Relaxed structures: LuScPt2Bi2

In LuScPt2Bi2, one Pt atom in 8 (next to 4 Bi, 3 Lu and 1 Sc) was replaced by Zn, Ag or Au. All runs used one cell of 24 atoms, in which the atoms and the lattice relaxed.

LuScPt2Bi2 (R3m), relaxed in r2SCAN:
{"group": "R3m", "cell": {"a": 4.635, "c": 22.717}, "sites": [["Bi", "3a", 0, 0, 0.501], ["Bi", "3a", 0, 0, 0.9989], ["Lu", "3a", 0, 0, 0.7501], ["Pt", "3a", 0, 0, 0.1265], ["Pt", "3a", 0, 0, 0.6237], ["Sc", "3a", 0, 0, 0.2497]]}

Zn substituting for Pt (next to 4 Bi, 3 Lu and 1 Sc) in LuScPt2Bi2 (R3m), 1 in 8, relaxed in r2SCAN:
{"group": "R3m", "cell": {"a": 9.297, "c": 22.859}, "sites": [["Bi", "3a", 0, 0, 0.0009], ["Bi", "3a", 0, 0, 0.498], ["Bi", "9b", 0.0038, 0.5019, 0.0015], ["Bi", "9b", 0.0038, 0.5019, 0.4994], ["Lu", "3a", 0, 0, 0.2497], ["Lu", "9b", 0.0097, 0.5048, 0.2517], ["Pt", "3a", 0, 0, 0.3764], ["Pt", "9b", 0.0014, 0.5007, 0.376], ["Pt", "9b", 0.1673, 0.3346, 0.2074], ["Sc", "3a", 0, 0, 0.743], ["Sc", "9b", 0.0007, 0.5003, 0.7506], ["Zn", "3a", 0, 0, 0.8723]]}

Zn substituting for Pt (next to 4 Bi, 3 Lu and 1 Sc) in LuScPt2Bi2 (R3m), 1 in 8, relaxed in PBE:
{"group": "R3m", "cell": {"a": 9.378, "c": 23.047}, "sites": [["Bi", "3a", 0, 0, 0.5021], ["Bi", "3a", 0, 0, 0.9987], ["Bi", "9b", 0.168, 0.336, 0.8342], ["Bi", "9b", 0.1685, 0.337, 0.3317], ["Lu", "3a", 0, 0, 0.7503], ["Lu", "9b", 0.1718, 0.3437, 0.0816], ["Pt", "3a", 0, 0, 0.6237], ["Pt", "9b", 0.0014, 0.5007, 0.126], ["Pt", "9b", 0.1676, 0.3351, 0.9574], ["Sc", "3a", 0, 0, 0.2569], ["Sc", "9b", 0.1669, 0.3339, 0.5828], ["Zn", "3a", 0, 0, 0.1273]]}

Ag substituting for Pt (next to 4 Bi, 3 Lu and 1 Sc) in LuScPt2Bi2 (R3m), 1 in 8, relaxed in r2SCAN:
{"group": "R3m", "cell": {"a": 9.308, "c": 22.828}, "sites": [["Ag", "3a", 0, 0, 0.1263], ["Bi", "3a", 0, 0, 0.5019], ["Bi", "3a", 0, 0, 0.9979], ["Bi", "9b", 0.0018, 0.5009, 0.5012], ["Bi", "9b", 0.1681, 0.3363, 0.3319], ["Lu", "3a", 0, 0, 0.7503], ["Lu", "9b", 0.171, 0.3419, 0.0822], ["Pt", "3a", 0, 0, 0.6237], ["Pt", "9b", 0.0018, 0.5009, 0.126], ["Pt", "9b", 0.1678, 0.3357, 0.9575], ["Sc", "3a", 0, 0, 0.2546], ["Sc", "9b", 0.167, 0.3339, 0.5829]]}

Ag substituting for Pt (next to 4 Bi, 3 Lu and 1 Sc) in LuScPt2Bi2 (R3m), 1 in 8, relaxed in PBE:
{"group": "R3m", "cell": {"a": 9.384, "c": 23.015}, "sites": [["Ag", "3a", 0, 0, 0.8736], ["Bi", "3a", 0, 0, 0.0023], ["Bi", "3a", 0, 0, 0.498], ["Bi", "9b", 0.0029, 0.5014, 0.0015], ["Bi", "9b", 0.1676, 0.3353, 0.832], ["Lu", "3a", 0, 0, 0.2497], ["Lu", "9b", 0.0092, 0.5046, 0.2512], ["Pt", "3a", 0, 0, 0.3763], ["Pt", "9b", 0.0023, 0.5011, 0.3758], ["Pt", "9b", 0.1675, 0.335, 0.2073], ["Sc", "3a", 0, 0, 0.7452], ["Sc", "9b", 0.0007, 0.5003, 0.7504]]}

Au substituting for Pt (next to 4 Bi, 3 Lu and 1 Sc) in LuScPt2Bi2 (R3m), 1 in 8, relaxed in r2SCAN:
{"group": "R3m", "cell": {"a": 9.307, "c": 22.829}, "sites": [["Au", "3a", 0, 0, 0.8734], ["Bi", "3a", 0, 0, 0.0034], ["Bi", "3a", 0, 0, 0.4986], ["Bi", "9b", 0.0016, 0.5008, 0.0012], ["Bi", "9b", 0.1695, 0.3391, 0.8316], ["Lu", "3a", 0, 0, 0.2504], ["Lu", "9b", 0.0046, 0.5023, 0.2506], ["Pt", "3a", 0, 0, 0.3764], ["Pt", "9b", 0.0023, 0.5011, 0.3758], ["Pt", "9b", 0.1675, 0.3349, 0.2073], ["Sc", "3a", 0, 0, 0.7474], ["Sc", "9b", 0.1673, 0.3346, 0.0835]]}

Au substituting for Pt (next to 4 Bi, 3 Lu and 1 Sc) in LuScPt2Bi2 (R3m), 1 in 8, relaxed in PBE:
{"group": "R3m", "cell": {"a": 9.383, "c": 23.015}, "sites": [["Au", "3a", 0, 0, 0.8734], ["Bi", "3a", 0, 0, 0.0035], ["Bi", "3a", 0, 0, 0.4985], ["Bi", "9b", 0.0017, 0.5008, 0.0014], ["Bi", "9b", 0.1695, 0.3391, 0.8315], ["Lu", "3a", 0, 0, 0.2504], ["Lu", "9b", 0.005, 0.5025, 0.2507], ["Pt", "3a", 0, 0, 0.3764], ["Pt", "9b", 0.0023, 0.5011, 0.3758], ["Pt", "9b", 0.1675, 0.3349, 0.2073], ["Sc", "3a", 0, 0, 0.7472], ["Sc", "9b", 0.1673, 0.3345, 0.0835]]}
